Relaxed structures: CaCuP

Films of CaCuP with (11-20) faces were cut to different thicknesses. Each has the bulk's composition, and bare surfaces. Indices refer to the conventional cell of the ordered crystal (P63/mmc). The in-plane lattice was held at the bulk's, and all atoms relaxed.

The (11-20) surface of CaCuP (P63/mmc), 4.0 Å film, relaxed in r2SCAN (VASP):
12
Lattice="7.9015 0 0 0 6.9529 0 0 0 14.9935" pbc="T T F"
Cu 1.975 0.878 6.614
P 5.926 1.325 6.572
Ca 0 3.476 6.594
Ca 3.951 3.476 6.594
P 1.975 5.628 6.572
Cu 5.926 6.075 6.614
Ca 0 0 8.399
Ca 3.951 0 8.399
P 1.975 2.151 8.422
Cu 5.926 2.598 8.379
Cu 1.975 4.355 8.379
P 5.926 4.801 8.422

The (11-20) surface of CaCuP (P63/mmc), 6.0 Å film, relaxed in r2SCAN (VASP):
18
Lattice="7.9015 0 0 0 6.9529 0 0 0 16.9869" pbc="T T F"
P 5.926 1.363 6.403
P 1.975 5.59 6.403
Ca 0 3.476 6.533
Ca 3.951 3.476 6.533
Cu 1.975 0.83 6.754
Cu 5.926 6.123 6.754
Ca 0 0 8.493
Ca 3.951 0 8.493
Cu 5.926 2.278 8.493
P 1.975 2.352 8.493
P 5.926 4.601 8.493
Cu 1.975 4.675 8.493
Cu 1.975 0.83 10.233
Cu 5.926 6.123 10.233
Ca 0 3.476 10.454
Ca 3.951 3.476 10.454
P 5.926 1.363 10.584
P 1.975 5.59 10.584

The (11-20) surface of CaCuP (P63/mmc), 8.0 Å film, relaxed in r2SCAN (VASP):
24
Lattice="7.9015 0 0 0 6.9529 0 0 0 18.9804" pbc="T T F"
P 5.926 1.339 6.498
Ca 0 3.476 6.539
Ca 3.951 3.476 6.539
P 1.975 5.614 6.498
Cu 1.975 0.863 6.7
Cu 5.926 6.09 6.7
P 1.975 2.325 8.422
P 5.926 4.627 8.422
Ca 0 0 8.493
Ca 3.951 0 8.493
Cu 5.926 2.319 8.555
Cu 1.975 4.634 8.555
Cu 1.975 1.158 10.425
Cu 5.926 5.795 10.425
Ca 0 3.476 10.488
Ca 3.951 3.476 10.488
P 5.926 1.151 10.558
P 1.975 5.802 10.558
Cu 5.926 2.614 12.28
Cu 1.975 4.339 12.28
Ca 0 0 12.441
Ca 3.951 0 12.441
P 1.975 2.137 12.482
P 5.926 4.816 12.482
